Relaxed structures: InGaAsSb

One point defect at a time was put into InGaAsSb: Ga vacancy; As-on-Sb antisite; Sb interstitial. The perfect cell has 28 atoms. Its lattice was held, and the atoms relaxed.

A neutral Ga vacancy in InGaAsSb (R3m), 28-atom cell, relaxed in PBE (GPAW):
{"group": "R3", "cell": {"a": 11.591, "c": 21.618}, "sites": [["As", "3a", 0, 0, 0.3694], ["As", "9b", 0.0471, 0.2393, 0.0311], ["As", "9b", 0.1383, 0.7055, 0.3715], ["Ga", "9b", 0.0359, 0.236, 0.6732], ["Ga", "9b", 0.1473, 0.7192, 0.0061], ["In", "3a", 0, 0, 0.4919], ["In", "9b", 0.0487, 0.2423, 0.1537], ["In", "9b", 0.1572, 0.7064, 0.4956], ["Sb", "3a", 0, 0, 0.9094], ["Sb", "9b", 0.0529, 0.2417, 0.5474], ["Sb", "9b", 0.1439, 0.7134, 0.8796]]}

A neutral As-on-Sb antisite in InGaAsSb (R3m), 28-atom cell, relaxed in PBE (GPAW):
{"group": "R3", "cell": {"a": 11.591, "c": 21.618}, "sites": [["As", "3a", 0, 0, 0.4519], ["As", "3a", 0, 0, 0.9426], ["As", "9b", 0.0473, 0.237, 0.6077], ["As", "9b", 0.144, 0.7132, 0.9439], ["Ga", "3a", 0, 0, 0.5702], ["Ga", "9b", 0.0464, 0.237, 0.2422], ["Ga", "9b", 0.1421, 0.7137, 0.5764], ["In", "3a", 0, 0, 0.0658], ["In", "9b", 0.0508, 0.2382, 0.7316], ["In", "9b", 0.1516, 0.7113, 0.0683], ["Sb", "9b", 0.0495, 0.2405, 0.1178], ["Sb", "9b", 0.1435, 0.7176, 0.4519]]}

A neutral Sb interstitial in InGaAsSb (R3m), 28-atom cell, relaxed in PBE (GPAW):
29
Lattice="6.5715 -1.2647 -7.2061 4.381 5.0587 7.2061 2.1905 -6.3234 7.2061" pbc="T T T"
Sb 6.723 -1.1 -4.591
As 4.5 -2.47 -1.021
As 6.758 1.35 -0.952
As 8.775 -2.582 -0.822
Ga 4.759 -0.007 -0.299
Ga 6.588 -3.794 -0.193
Ga 8.702 -0.134 -0.249
As 1.561 -0.26 0.39
Sb 4.412 -0.062 2.371
Sb 8.751 0.014 2.418
Sb 6.542 -3.707 2.484
In 4.301 -4.977 3.519
In 4.41 2.448 3.475
In 8.819 2.548 3.502
In 8.784 -4.839 3.613
In 10.945 -1.162 3.616
In 6.581 -1.182 3.667
In 2.277 -1.213 3.771
As 4.216 2.204 6.111
Sb 4.909 -4.641 6.257
As 10.762 -1.241 6.267
As 6.647 -1.037 6.311
Ga 12.502 -2.982 6.63
Ga 8.66 -2.487 7.02
Ga 6.612 1.494 6.952
Ga 4.503 -2.111 7.108
Sb 6.52 1.412 9.647
Sb 8.78 -2.479 9.693
Sb 4.466 -2.415 9.725
